Relaxed structures: WAs2

Films of WAs2 with (110) faces were cut to different thicknesses. Each has the bulk's composition, and bare surfaces. The in-plane lattice was held at the bulk's, and all atoms relaxed.

The (110) surface of WAs2 (C2/m), 6.2 Å film, relaxed in PBE:
12
Lattice="4.8797 -0.0023 0 -1.3304 6.8842 0 0 0 18.5834" pbc="T T F"
As 0.465 0.958 6.612
As -0.765 4.113 7.099
W 3.116 1.813 7.435
As 1.636 3.887 8.044
W 3.037 6.177 8.321
As 1.946 0.01 8.918
As 4.36 1.769 9.665
W 1.938 2.487 10.262
As 3.339 4.777 10.539
W 1.859 6.851 11.148
As 0.86 4.553 11.484
As 0.961 0.824 11.972

The (110) surface of WAs2 (C2/m), 9.3 Å film, relaxed in PBE:
18
Lattice="4.8797 -0.0023 0 -1.3304 6.8842 0 0 0 21.6746" pbc="T T F"
As 0.47 1.026 6.613
As -0.791 4.15 7.092
W 3.094 1.829 7.45
As 1.634 3.904 8.056
W 3.023 6.213 8.318
As 1.932 0.046 8.947
As 4.34 1.738 9.654
W 1.959 2.476 10.38
As 3.218 4.751 10.382
As 0.606 4.507 11.293
W 1.866 6.783 11.295
As 0.814 0.636 12.021
As 3.222 2.328 12.728
W 0.801 3.046 13.357
As 2.19 5.354 13.618
W 2.061 0.545 14.224
As -0.265 5.111 14.583
As -0.196 1.351 15.061

The (110) surface of WAs2 (C2/m), 12.4 Å film, relaxed in PBE:
24
Lattice="4.8797 -0.0023 0 -1.3304 6.8842 0 0 0 24.7658" pbc="T T F"
As 0.474 1.021 6.616
As -0.803 4.16 7.089
W 3.093 1.836 7.47
As 1.623 3.904 8.037
W 3.013 6.213 8.323
As 1.924 0.043 8.946
As 4.358 1.736 9.655
W 1.968 2.473 10.367
As 3.207 4.746 10.376
As 0.6 4.491 11.29
W 1.868 6.78 11.295
As 0.81 0.684 12.075
As 3.193 2.285 12.691
W 0.805 3.074 13.471
As 2.073 5.363 13.476
W 2.035 0.496 14.399
As -0.534 5.108 14.39
As 4.525 1.231 15.111
As 2.08 2.926 15.82
W -0.34 3.64 16.443
As 1.05 5.949 16.729
W 0.91 1.133 17.296
As 3.476 5.694 17.676
As 3.53 1.948 18.15
